Relaxed structures: WCrN

A uniaxial stress strained WCrN along [110]. Positive strain is tensile. Indices refer to the conventional cell of the ordered crystal (P4/nmm). The atoms and the rest of the lattice relaxed, so that the only stress is the imposed one.

WCrN (P4/nmm), -1% uniaxial strain along [110], relaxed in PBE (Quantum ESPRESSO):
{"group": "Cmme", "cell": {"a": 4.162, "b": 4.213, "c": 7.345}, "sites": [["Cr", "4g", 0, 0.25, 0.4049], ["N", "4g", 0, 0.25, 0.1273], ["W", "4g", 0, 0.25, 0.8179]]}

WCrN (P4/nmm), +1% uniaxial strain along [110], relaxed in PBE (Quantum ESPRESSO):
{"group": "Cmme", "cell": {"a": 4.195, "b": 4.246, "c": 7.307}, "sites": [["Cr", "4g", 0, 0.25, 0.5949], ["N", "4g", 0, 0.25, 0.872], ["W", "4g", 0, 0.25, 0.1814]]}

WCrN (P4/nmm), +2% uniaxial strain along [110], relaxed in PBE (Quantum ESPRESSO):
{"group": "Cmme", "cell": {"a": 4.187, "b": 4.288, "c": 7.29}, "sites": [["Cr", "4g", 0, 0.25, 0.5949], ["N", "4g", 0, 0.25, 0.8718], ["W", "4g", 0, 0.25, 0.1812]]}

WCrN (P4/nmm), +2% uniaxial strain along [110], other dimensions held, relaxed in PBE (Quantum ESPRESSO):
{"group": "Cmme", "cell": {"a": 4.204, "b": 4.288, "c": 7.325}, "sites": [["Cr", "4g", 0, 0.25, 0.5952], ["N", "4g", 0, 0.25, 0.8715], ["W", "4g", 0, 0.25, 0.1812]]}
